Computed properties of MnIrP (P-62m)

MnIrP was built from MnRhP (P-62m) by replacing Rh by Ir.

Our DFT code relaxed the cell in r2SCAN, with our DFT code's soft PAW datasets, plane waves to 500 eV, Gaussian smearing of 0.1 eV. A copy was also relaxed with the hybrid HSE06 (our DFT code) and PBEsol (our DFT code).

Computing times, on virtual CPUs of a shared Intel Xeon server
Method | k-points | One run
r2SCAN (our DFT code) | 7×7×10 | 2.5 min on 2 CPUs
PBEsol (our DFT code) | 7×7×10 | 3 min on 1 CPU
rMS-RPBEl (VASP) | 7×7×10 | not given
r2SCAN (our DFT code, second run) | 7×7×10 | 3 min on 1 CPU
HSE12s (our DFT code) | 7×7×10 | 3 min on 16 CPUs
HSE06 (our DFT code) | 7×7×10 | 2 min on 16 CPUs
PBEsol+DMFT (w2dynamics) | 12×8×8 | not given
One run is the wall time to compute the 9-atom cell from scratch, at fixed geometry with those k-points, plus any analysis of its bands, orbitals and charges, which differs between methods. DMFT's k-points and times are for primitive cells, which can have fewer atoms, and one run covers its bands and all the iterations of its loop.

r2SCAN tends to overstate a metal's moments. The formation energy's elemental references include antiferromagnetic fcc Mn and orthorhombic P. HSE06 tends to make a metal's bands too wide and its moments too large, so a GGA is often nearer to measurement. Bulk MnIrP was computed with parallel spins. At its relaxed geometry under PBEsol, the lower of two antiparallel starts ends about 45 meV per magnetic atom higher, and no other order was tried. That test may not hold for r2SCAN, which finds much larger moments.

The crystal is hexagonal (P-62m). Its primitive cell in POSCAR format:
MnIrP
1.0
6.1789 0 0
-3.0895 5.3511 0
0 0 3.7244
P Mn Ir
3 3 3
Direct
0 0 0
0.3333 0.6667 0.5
0.6667 0.3333 0.5
0.4082 0 0
0.5918 0.5918 0
0 0.4082 0
0.7375 0 0.5
0.2625 0.2625 0.5
0 0.7375 0.5

Formation energy (eV/atom): r2SCAN gives −0.594, HSE06 gives −0.650, PBEsol gives −0.458
Spin moment per atom (μB): r2SCAN gives 1.17, HSE06 gives 1.42, PBEsol gives 1.01
Volume per atom (Å³): r2SCAN gives 13.68, HSE06 gives 14.07, PBEsol gives 13.02
Bulk modulus (GPa): r2SCAN gives 167, PBEsol gives 231

It has no band gap in r2SCAN, and the states at the Fermi level are mainly Mn d and Ir d. It has none in HSE12s or HSE06 either. Dynamical mean-field theory (PBEsol+DMFT in w2dynamics; U = 6 eV and J = 0.76 eV on Mn d; a static U of 2 eV on P p) describes the paramagnet at 600 K. Such results depend on U and J, and some true Mott insulators stay metals. The paramagnet is a bad metal, in which d electrons of Mn scatter too strongly to form quasiparticles, so it has no mass enhancement. It has unscreened d moments of up to 3.3 μB.

At 0 K, PBEsol finds no imaginary vibration at the zone centre, though the machine-learned potential SevenNet-l3i5 finds it unstable, with imaginary vibration at the zone centre (down to 120i cm⁻¹).